Relaxed structures: Mn2CoZn

Hydrostatic pressure was applied to Mn2CoZn. The atoms and the lattice relaxed at each pressure.

Mn2CoZn (P4mm), spin-polarized, relaxed in HSE12s (doubtful):
{"group": "P4mm", "cell": {"a": 3.19, "c": 6.45}, "sites": [["Co", "1a", 0, 0, 0.5018], ["Mn", "1a", 0, 0, 0.9623], ["Mn", "1b", 0.5, 0.5, 0.2716], ["Zn", "1b", 0.5, 0.5, 0.7039]]}

Mn2CoZn (P4mm), spin-polarized, relaxed in HSE06:
{"group": "P4mm", "cell": {"a": 3.115, "c": 6.336}, "sites": [["Co", "1a", 0, 0, 0.4938], ["Mn", "1a", 0, 0, 0.9669], ["Mn", "1b", 0.5, 0.5, 0.2755], ["Zn", "1b", 0.5, 0.5, 0.7033]]}

Mn2CoZn (P4mm), at 2.5 GPa, spin-polarized, relaxed in r2SCAN:
{"group": "P4mm", "cell": {"a": 2.98, "c": 5.895}, "sites": [["Co", "1a", 0, 0, 0.4786], ["Mn", "1a", 0, 0, 0.9791], ["Mn", "1b", 0.5, 0.5, 0.2674], ["Zn", "1b", 0.5, 0.5, 0.7145]]}

Mn2CoZn (P4mm), at 2.5 GPa, spin-polarized, relaxed in PBEsol (doubtful):
{"group": "P4mm", "cell": {"a": 2.82, "c": 5.633}, "sites": [["Co", "1a", 0, 0, 0.4754], ["Mn", "1a", 0, 0, 0.004], ["Mn", "1b", 0.5, 0.5, 0.2336], ["Zn", "1b", 0.5, 0.5, 0.7266]]}

Mn2CoZn (P4mm), at 2.5 GPa, spin-polarized, relaxed in HSE12s (doubtful):
{"group": "P4mm", "cell": {"a": 3.179, "c": 6.225}, "sites": [["Co", "1a", 0, 0, 0.4972], ["Mn", "1a", 0, 0, 0.9652], ["Mn", "1b", 0.5, 0.5, 0.2699], ["Zn", "1b", 0.5, 0.5, 0.7073]]}

Mn2CoZn (P4mm), at 2.5 GPa, spin-polarized, relaxed in HSE06:
{"group": "P4mm", "cell": {"a": 3.02, "c": 6.429}, "sites": [["Co", "1a", 0, 0, 0.4927], ["Mn", "1a", 0, 0, 0.9691], ["Mn", "1b", 0.5, 0.5, 0.2766], ["Zn", "1b", 0.5, 0.5, 0.7012]]}

Mn2CoZn (P4mm), at 5 GPa, spin-polarized, relaxed in r2SCAN:
{"group": "P4mm", "cell": {"a": 2.945, "c": 5.82}, "sites": [["Co", "1a", 0, 0, 0.4789], ["Mn", "1a", 0, 0, 0.9813], ["Mn", "1b", 0.5, 0.5, 0.2628], ["Zn", "1b", 0.5, 0.5, 0.7167]]}

Mn2CoZn (P4mm), at 5 GPa, spin-polarized, relaxed in PBEsol (doubtful):
{"group": "P4mm", "cell": {"a": 2.806, "c": 5.607}, "sites": [["Co", "1a", 0, 0, 0.4757], ["Mn", "1a", 0, 0, 0.004], ["Mn", "1b", 0.5, 0.5, 0.2328], ["Zn", "1b", 0.5, 0.5, 0.7272]]}

Mn2CoZn (P4mm), at 5 GPa, spin-polarized, relaxed in HSE12s (doubtful):
{"group": "P4mm", "cell": {"a": 3.156, "c": 6.112}, "sites": [["Co", "1a", 0, 0, 0.4943], ["Mn", "1a", 0, 0, 0.9672], ["Mn", "1b", 0.5, 0.5, 0.2688], ["Zn", "1b", 0.5, 0.5, 0.7092]]}

Mn2CoZn (P4mm), at 5 GPa, spin-polarized, relaxed in HSE06 (doubtful: it relaxed to a cell whose proportions differ from the given one's by over 8%):
{"group": "P4mm", "cell": {"a": 2.986, "c": 6.38}, "sites": [["Co", "1a", 0, 0, 0.4913], ["Mn", "1a", 0, 0, 0.97], ["Mn", "1b", 0.5, 0.5, 0.2759], ["Zn", "1b", 0.5, 0.5, 0.7024]]}

Mn2CoZn (P4mm), at 10 GPa, spin-polarized, relaxed in r2SCAN:
{"group": "P4mm", "cell": {"a": 2.845, "c": 5.819}, "sites": [["Co", "1a", 0, 0, 0.4742], ["Mn", "1a", 0, 0, 0.9895], ["Mn", "1b", 0.5, 0.5, 0.2569], ["Zn", "1b", 0.5, 0.5, 0.719]]}

Mn2CoZn (P4mm), at 10 GPa, spin-polarized, relaxed in PBEsol (doubtful):
{"group": "P4mm", "cell": {"a": 2.782, "c": 5.558}, "sites": [["Co", "1a", 0, 0, 0.4763], ["Mn", "1a", 0, 0, 0.0039], ["Mn", "1b", 0.5, 0.5, 0.2314], ["Zn", "1b", 0.5, 0.5, 0.728]]}

Mn2CoZn (P4mm), at 10 GPa, spin-polarized, relaxed in HSE12s (doubtful):
{"group": "P4mm", "cell": {"a": 3.118, "c": 5.979}, "sites": [["Co", "1a", 0, 0, 0.4931], ["Mn", "1a", 0, 0, 0.9685], ["Mn", "1b", 0.5, 0.5, 0.2667], ["Zn", "1b", 0.5, 0.5, 0.7112]]}

Mn2CoZn (P4mm), at 10 GPa, spin-polarized, relaxed in HSE06 (doubtful):
{"group": "P4mm", "cell": {"a": 2.948, "c": 6.266}, "sites": [["Co", "1a", 0, 0, 0.4901], ["Mn", "1a", 0, 0, 0.9704], ["Mn", "1b", 0.5, 0.5, 0.2744], ["Zn", "1b", 0.5, 0.5, 0.7047]]}
